Relaxed structures: Ba3In2O6

In Ba3In2O6, one Ba atom in 9 (22-fold site) was replaced by Sr, Y or Cs. All runs used one cell of 33 atoms, in which the atoms and the lattice relaxed.

Ba3In2O6 (I4/mmm), relaxed in r2SCAN+D3(BJ):
{"group": "I4/mmm", "cell": {"a": 4.19, "c": 21.562}, "sites": [["Ba", "2a", 0, 0, 0], ["Ba", "4e", 0, 0, 0.1831], ["In", "4e", 0, 0, 0.3979], ["O", "4e", 0, 0, 0.3015], ["O", "8g", 0, 0.5, 0.0839]]}

Ba3In2O6 (started in I4/mmm), relaxed in HSE12s:
{"group": "Fmmm", "cell": {"a": 5.9, "b": 5.901, "c": 21.57}, "sites": [["Ba", "4a", 0, 0, 0], ["Ba", "8i", 0, 0, 0.1833], ["In", "8i", 0, 0, 0.3972], ["O", "8i", 0, 0, 0.3017], ["O", "16j", 0.25, 0.25, 0.084]]}

Sr substituting for Ba (22-fold site) in Ba3In2O6 (I4/mmm), 1 in 9, relaxed in r2SCAN:
{"group": "Fmm2", "cell": {"a": 5.933, "b": 17.794, "c": 21.557}, "sites": [["Ba", "4a", 0, 0, 0.8164], ["Ba", "4a", 0, 0, 0.9998], ["Ba", "8c", 0, 0.1632, 0.6828], ["Ba", "8c", 0, 0.1658, 0.3162], ["Ba", "8c", 0, 0.1666, 0.5003], ["In", "4a", 0, 0, 0.3958], ["In", "4a", 0, 0, 0.6016], ["In", "8c", 0, 0.1654, 0.1035], ["In", "8c", 0, 0.1672, 0.8976], ["O", "4a", 0, 0, 0.2987], ["O", "4a", 0, 0, 0.6979], ["O", "8b", 0.25, 0.25, 0.0878], ["O", "8b", 0.25, 0.25, 0.418], ["O", "8c", 0, 0.1549, 0.1991], ["O", "8c", 0, 0.169, 0.8012], ["O", "16e", 0.2495, 0.0834, 0.4147], ["O", "16e", 0.2497, 0.0828, 0.0834], ["Sr", "4a", 0, 0, 0.1843]]}

Sr substituting for Ba (22-fold site) in Ba3In2O6 (I4/mmm), 1 in 9, relaxed in PBEsol:
{"group": "Fmm2", "cell": {"a": 5.911, "b": 17.733, "c": 21.332}, "sites": [["Ba", "4a", 0, 0, 0.8169], ["Ba", "4a", 0, 0, 0.9998], ["Ba", "8c", 0, 0.1622, 0.6824], ["Ba", "8c", 0, 0.1656, 0.3165], ["Ba", "8c", 0, 0.1668, 0.5003], ["In", "4a", 0, 0, 0.3959], ["In", "4a", 0, 0, 0.6012], ["In", "8c", 0, 0.1652, 0.1038], ["In", "8c", 0, 0.1674, 0.8974], ["O", "4a", 0, 0, 0.2981], ["O", "4a", 0, 0, 0.6987], ["O", "8b", 0.25, 0.25, 0.0883], ["O", "8b", 0.25, 0.25, 0.4186], ["O", "8c", 0, 0.1527, 0.2001], ["O", "8c", 0, 0.1694, 0.8001], ["O", "16e", 0.2496, 0.0835, 0.4149], ["O", "16e", 0.2497, 0.083, 0.5824], ["Sr", "4a", 0, 0, 0.1849]]}

Sr substituting for Ba (22-fold site) in Ba3In2O6 (I4/mmm), 1 in 9, relaxed in r2SCAN+D3(BJ):
{"group": "Fmm2", "cell": {"a": 5.916, "b": 17.742, "c": 21.466}, "sites": [["Ba", "4a", 0, 0, 0.8163], ["Ba", "4a", 0, 0, 0.9998], ["Ba", "8c", 0, 0.1634, 0.6829], ["Ba", "8c", 0, 0.1659, 0.3163], ["Ba", "8c", 0, 0.1666, 0.5004], ["In", "4a", 0, 0, 0.3959], ["In", "4a", 0, 0, 0.6015], ["In", "8c", 0, 0.1655, 0.1032], ["In", "8c", 0, 0.1672, 0.8978], ["O", "4a", 0, 0, 0.2985], ["O", "4a", 0, 0, 0.6981], ["O", "8b", 0.25, 0.25, 0.0874], ["O", "8b", 0.25, 0.25, 0.4181], ["O", "8c", 0, 0.1554, 0.1991], ["O", "8c", 0, 0.169, 0.8012], ["O", "16e", 0.2495, 0.0828, 0.0834], ["O", "16e", 0.2495, 0.0834, 0.4149], ["Sr", "4a", 0, 0, 0.184]]}

Sr substituting for Ba (22-fold site) in Ba3In2O6 (I4/mmm), 1 in 9, relaxed in HSE06:
{"group": "Fmm2", "cell": {"a": 5.919, "b": 17.758, "c": 21.543}, "sites": [["Ba", "4a", 0, 0, 0.8165], ["Ba", "4a", 0, 0, 0.9999], ["Ba", "8c", 0, 0.1624, 0.6828], ["Ba", "8c", 0, 0.1656, 0.316], ["Ba", "8c", 0, 0.1668, 0.5003], ["In", "4a", 0, 0, 0.3955], ["In", "4a", 0, 0, 0.6017], ["In", "8c", 0, 0.1651, 0.1042], ["In", "8c", 0, 0.1674, 0.897], ["O", "4a", 0, 0, 0.2989], ["O", "4a", 0, 0, 0.6979], ["O", "8b", 0.25, 0.25, 0.0887], ["O", "8b", 0.25, 0.25, 0.4183], ["O", "8c", 0, 0.1531, 0.1994], ["O", "8c", 0, 0.1693, 0.8009], ["O", "16e", 0.2496, 0.083, 0.5827], ["O", "16e", 0.2497, 0.0834, 0.4146], ["Sr", "4a", 0, 0, 0.1855]]}

Sr substituting for Ba (22-fold site) in Ba3In2O6 (I4/mmm), 1 in 9, relaxed in HSE12s:
{"group": "Fmm2", "cell": {"a": 5.89, "b": 17.671, "c": 21.481}, "sites": [["Ba", "4a", 0, 0, 0.8164], ["Ba", "4a", 0, 0, 0.9999], ["Ba", "8c", 0, 0.1625, 0.6828], ["Ba", "8c", 0, 0.1656, 0.316], ["Ba", "8c", 0, 0.1668, 0.5003], ["In", "4a", 0, 0, 0.3956], ["In", "4a", 0, 0, 0.6017], ["In", "8c", 0, 0.1651, 0.1041], ["In", "8c", 0, 0.1674, 0.8971], ["O", "4a", 0, 0, 0.2991], ["O", "4a", 0, 0, 0.6977], ["O", "8b", 0.25, 0.25, 0.0887], ["O", "8b", 0.25, 0.25, 0.4181], ["O", "8c", 0, 0.1532, 0.1991], ["O", "8c", 0, 0.1692, 0.8012], ["O", "16e", 0.2496, 0.0834, 0.4145], ["O", "16e", 0.2496, 0.083, 0.5829], ["Sr", "4a", 0, 0, 0.1855]]}

Y substituting for Ba (22-fold site) in Ba3In2O6 (I4/mmm), 1 in 9, relaxed in r2SCAN:
33
Lattice="4.2562 4.2562 0.0404 8.4696 -4.2134 0.0202 -2.1789 -2.1789 -10.5917" pbc="T T T"
Ba 2.051 -2.185 -10.556
Ba 6.268 -2.145 -10.535
O -0.103 -2.154 -8.854
O 6.298 -4.298 -8.833
O 8.376 -2.164 -8.816
O 2.032 -0.076 -8.836
In 8.413 -4.253 -8.515
In 4.215 -4.327 -8.353
O 4.192 -2.148 -8.421
O 6.305 -0.004 -8.401
In 4.125 0.019 -8.333
Ba 6.42 -2.244 -6.716
Ba 1.952 -2.032 -6.736
Y 10.82 -1.845 -6.451
O 8.114 -4.552 -6.396
O 8.944 -0.516 -6.312
O 3.68 0.492 -6.332
O 10.645 -2.021 -4.292
O 2.188 -2.212 -4.222
O 6.24 -2.008 -4.202
Ba 8.464 -4.202 -3.781
Ba 4.218 0.014 -3.847
Ba 8.466 0.022 -3.827
In 6.317 -2.083 -2.112
In 10.59 -2.076 -2.146
In 6.369 2.121 -2.092
O 8.47 -2.08 -1.872
O 2.116 0.018 -1.893
O 10.59 0.035 -1.824
O 4.231 2.137 -1.844
O 4.21 -2.111 -1.691
O 6.341 0.014 -1.67
Ba 12.706 0.041 0.056

Y substituting for Ba (22-fold site) in Ba3In2O6 (I4/mmm), 1 in 9, relaxed in PBEsol:
33
Lattice="4.2412 4.2412 0.0406 8.4403 -4.1991 0.0203 -2.172 -2.172 -10.4797" pbc="T T T"
Ba 2.036 -2.178 -10.448
Ba 6.245 -2.145 -10.427
O -0.105 -2.141 -8.754
O 8.343 -2.15 -8.759
O 2.032 -0.08 -8.779
O 6.281 -4.287 -8.734
In 8.395 -4.227 -8.419
In 4.2 -4.312 -8.262
O 4.181 -2.142 -8.323
O 6.281 -0.001 -8.303
In 4.111 0.018 -8.241
Ba 6.405 -2.237 -6.655
Ba 1.945 -2.018 -6.676
Y 10.795 -1.827 -6.391
O 8.097 -4.525 -6.304
O 8.908 -0.542 -6.227
O 3.64 0.485 -6.248
O 10.634 -1.988 -4.254
O 2.189 -2.238 -4.2
O 6.185 -1.992 -4.18
Ba 4.202 0.015 -3.808
Ba 8.438 0.02 -3.788
Ba 8.426 -4.196 -3.726
In 6.287 -2.075 -2.093
In 10.553 -2.069 -2.124
In 6.348 2.105 -2.073
O 8.437 -2.072 -1.858
O 2.11 0.014 -1.879
O 10.553 0.037 -1.793
O 4.218 2.13 -1.814
O 4.191 -2.109 -1.645
O 6.314 0.009 -1.624
Ba 12.666 0.044 0.057

Y substituting for Ba (22-fold site) in Ba3In2O6 (I4/mmm), 1 in 9, relaxed in r2SCAN+D3(BJ):
33
Lattice="4.2423 4.2423 0.0387 8.4445 -4.2022 0.0194 -2.17 -2.17 -10.5344" pbc="T T T"
Ba 2.047 -2.175 -10.497
Ba 6.252 -2.138 -10.478
O 6.282 -4.29 -8.779
O 8.359 -2.156 -8.766
O -0.105 -2.145 -8.799
O 2.029 -0.068 -8.786
In 8.391 -4.238 -8.471
O 4.179 -2.141 -8.389
O 6.286 -0.006 -8.37
In 4.202 -4.31 -8.318
In 4.117 0.017 -8.298
Ba 6.4 -2.236 -6.679
Ba 1.949 -2.027 -6.698
O 8.091 -4.538 -6.358
Y 10.783 -1.846 -6.439
O 8.91 -0.508 -6.279
O 3.676 0.483 -6.298
O 10.602 -2.027 -4.279
O 2.184 -2.202 -4.199
O 6.225 -2 -4.18
Ba 8.442 -4.188 -3.768
Ba 4.206 0.011 -3.827
Ba 8.438 0.021 -3.808
In 6.3 -2.078 -2.093
In 10.558 -2.071 -2.137
In 6.349 2.115 -2.074
O 8.445 -2.073 -1.855
O 2.112 0.018 -1.874
O 10.558 0.033 -1.814
O 4.217 2.13 -1.833
O 4.199 -2.106 -1.677
O 6.322 0.014 -1.658
Ba 12.668 0.039 0.049

Y substituting for Ba (22-fold site) in Ba3In2O6 (I4/mmm), 1 in 9, relaxed in HSE06:
33
Lattice="4.2495 4.2495 0.0401 8.4535 -4.204 0.02 -2.1751 -2.1751 -10.5928" pbc="T T T"
Ba 2.047 -2.18 -10.563
Ba 6.256 -2.14 -10.543
Ba 10.507 -2.134 -10.531
O 6.287 -4.282 -8.854
O -0.096 -2.149 -8.874
O 2.024 -0.084 -8.851
O 8.352 -2.162 -8.831
In 8.395 -4.245 -8.502
O 4.185 -2.142 -8.385
O 6.295 -0.001 -8.365
In 4.213 -4.324 -8.34
In 4.112 0.027 -8.32
Ba 6.41 -2.236 -6.721
Ba 1.95 -2.026 -6.741
O 8.102 -4.538 -6.391
Y 10.809 -1.831 -6.42
O 8.94 -0.529 -6.309
O 3.658 0.504 -6.329
O 10.636 -2.004 -4.287
O 2.193 -2.224 -4.229
O 6.212 -1.993 -4.209
Ba 4.209 0.011 -3.855
Ba 8.446 -4.194 -3.767
Ba 8.448 0.023 -3.835
In 10.572 -2.069 -2.161
In 6.301 -2.077 -2.127
In 6.359 2.114 -2.107
O 8.456 -2.076 -1.89
O 2.111 0.02 -1.91
O 10.572 0.036 -1.828
O 4.223 2.136 -1.848
O 4.2 -2.107 -1.684
O 6.33 0.014 -1.664

Cs substituting for Ba (22-fold site) in Ba3In2O6 (I4/mmm), 1 in 9, spin-polarized, relaxed in r2SCAN:
{"group": "Fmm2", "cell": {"a": 5.905, "b": 17.816, "c": 22.074}, "sites": [["Ba", "4a", 0, 0, 0.0021], ["Ba", "4a", 0, 0, 0.8165], ["Ba", "8c", 0, 0.1636, 0.315], ["Ba", "8c", 0, 0.1676, 0.6839], ["Ba", "8c", 0, 0.1682, 0.4993], ["Cs", "4a", 0, 0, 0.187], ["In", "4a", 0, 0, 0.4025], ["In", "4a", 0, 0, 0.6028], ["In", "8c", 0, 0.1659, 0.1034], ["In", "8c", 0, 0.1659, 0.8965], ["O", "4a", 0, 0, 0.3102], ["O", "4a", 0, 0, 0.6972], ["O", "8b", 0.25, 0.25, 0.0819], ["O", "8b", 0.25, 0.25, 0.4115], ["O", "8c", 0, 0.1602, 0.8021], ["O", "8c", 0, 0.1795, 0.1973], ["O", "16e", 0.2435, 0.0857, 0.5809], ["O", "16e", 0.2487, 0.0839, 0.919]]}

Cs substituting for Ba (22-fold site) in Ba3In2O6 (I4/mmm), 1 in 9, spin-polarized, relaxed in PBEsol:
{"group": "Fmm2", "cell": {"a": 5.88, "b": 17.737, "c": 21.846}, "sites": [["Ba", "4a", 0, 0, 0.184], ["Ba", "4a", 0, 0, 0.998], ["Ba", "8c", 0, 0.1631, 0.6847], ["Ba", "8c", 0, 0.1678, 0.3161], ["Ba", "8c", 0, 0.1684, 0.5007], ["Cs", "4a", 0, 0, 0.8136], ["In", "4a", 0, 0, 0.3964], ["In", "4a", 0, 0, 0.5976], ["In", "8c", 0, 0.1657, 0.1039], ["In", "8c", 0, 0.1659, 0.8962], ["O", "4a", 0, 0, 0.3015], ["O", "4a", 0, 0, 0.6908], ["O", "8b", 0.25, 0.25, 0.089], ["O", "8b", 0.25, 0.25, 0.4185], ["O", "8c", 0, 0.1589, 0.1991], ["O", "8c", 0, 0.18, 0.8014], ["O", "16e", 0.243, 0.0859, 0.4195], ["O", "16e", 0.2489, 0.084, 0.0802]]}

Cs substituting for Ba (22-fold site) in Ba3In2O6 (I4/mmm), 1 in 9, spin-polarized, relaxed in r2SCAN+D3(BJ):
{"group": "Fmm2", "cell": {"a": 5.887, "b": 17.763, "c": 21.974}, "sites": [["Ba", "4a", 0, 0, 0.0021], ["Ba", "4a", 0, 0, 0.8166], ["Ba", "8c", 0, 0.1636, 0.315], ["Ba", "8c", 0, 0.1675, 0.6838], ["Ba", "8c", 0, 0.1683, 0.4993], ["Cs", "4a", 0, 0, 0.187], ["In", "4a", 0, 0, 0.4027], ["In", "4a", 0, 0, 0.6027], ["In", "8c", 0, 0.1658, 0.1033], ["In", "8c", 0, 0.1659, 0.8966], ["O", "4a", 0, 0, 0.3102], ["O", "4a", 0, 0, 0.6973], ["O", "8b", 0.25, 0.25, 0.0819], ["O", "8b", 0.25, 0.25, 0.4116], ["O", "8c", 0, 0.1603, 0.802], ["O", "8c", 0, 0.1794, 0.1974], ["O", "16e", 0.2434, 0.0857, 0.5808], ["O", "16e", 0.2486, 0.0839, 0.9191]]}
